Magnetic moments of TmCr6Sb6 (Cmcm)

The starting structure is that of YFe6Ge6 (Cmcm), with Y replaced by Tm, Fe replaced by Cr, and Ge replaced by Sb.

Method
VASP relaxed the atoms and the lattice in PBE, with PBE PAW potentials (Cr_pv, Sb, Tm_3), a 520 eV cutoff, Gaussian smearing of 0.1 eV and 3×3×5 k-points along the computed cell's own vectors. The spins are collinear and spin–orbit coupling is left out, so no moment has an orbital part. An atom's moment is the part within a sphere round it, so the atoms' moments needn't add up to the cell's. In a test, such moments on V to Ni lay typically 0.2 to 0.4 μB from measured ordered moments. In a test, a search of spin orders like the one below ended with antiparallel spins for three in four known antiferromagnets, and with parallel ones for seven in eight ferromagnets.

Computing times, on virtual CPUs of a shared Intel Xeon server
Method | k-points | Work | Runs | Total CPU time
PBE (VASP) | 3×3×5 | 1 cell of 26 atoms, relaxed | 5 | 7.1 h
A total includes any relaxation, mostly from another method's geometry, and further runs for band edges, spin states, other properties or references, whose cells and meshes can differ.

The 4f electrons of Tm are frozen in the core, as in Tm³⁺, so no computed moment includes theirs. By Hund's rules the free ion has 7 μB, from spin and orbit together, and a crystal's field can lower that. The PBE formation energy is against the pure elements, each relaxed by the same method, and has no fitted corrections. In a test on known compounds, such values lay typically 0.05 eV per atom from measured enthalpies, and over 0.18 in one case of ten.

Structure
The crystal is orthorhombic (Cmcm). Its 26-atom cell in fractional coordinates:
a, b, c = 10.687, 10.687, 5.617 Å; α, β, γ = 90°, 90°, 131.35°
Cr 0.5 0 0.5
Cr 0 0.5 0.5
Cr 0.5 0 0
Cr 0 0.5 0
Cr 0.7483 0.7483 0.5
Cr 0.7483 0.7483 0
Cr 0.2517 0.2517 0.5
Cr 0.2517 0.2517 0
Cr 0.6206 0.8707 0.75
Cr 0.8707 0.6206 0.25
Cr 0.3794 0.1293 0.25
Cr 0.1293 0.3794 0.75
Sb 0.9579 0.0421 0.75
Sb 0.0421 0.9579 0.25
Sb 0.4588 0.5412 0.75
Sb 0.5412 0.4588 0.25
Sb 0.7939 0.2061 0.75
Sb 0.2061 0.7939 0.25
Sb 0.2897 0.7103 0.75
Sb 0.7103 0.2897 0.25
Sb 0.5467 0.7969 0.25
Sb 0.7969 0.5467 0.75
Sb 0.4533 0.2031 0.75
Sb 0.2031 0.4533 0.25
Tm 0.8755 0.1245 0.25
Tm 0.1245 0.8755 0.75

Spin moments in μB, without the 4f electrons of Tm, in the same order of atoms:
PBE: 2.25 2.25 2.25 2.25 2.26 2.26 2.26 2.26 2.24 2.24 2.24 2.24 −0.09 −0.09 −0.10 −0.10 −0.09 −0.09 −0.10 −0.10 −0.11 −0.11 −0.11 −0.11 −0.19 −0.19

Results
Property | Method and value
Net spin moment of the 26-atom cell, without the 4f electrons of Tm | PBE gives 26.50 μB
Formation energy | PBE gives 0.046 eV/atom
Volume | PBE gives 18.52 Å³ per atom

In PBE the state given has parallel spins, and no gap or one of under 0.1 eV. Its spins started with sizes of 3 μB on Cr. The crystal was first relaxed from a start with parallel spins, and two other patterns of signs were then tried at that geometry. The first state is the one given. The nearest other had antiparallel spins that don't cancel, with a net moment of 21.82 μB for this cell, and lay 9 meV per atom of Cr above it. So small a difference leaves the true order open. The relaxation kept the symmetry of the atoms and their starting spins. Any distortions of under 0.02 Å were then averaged out.

As the formation energy is positive, the crystal is unstable against its elements in this method.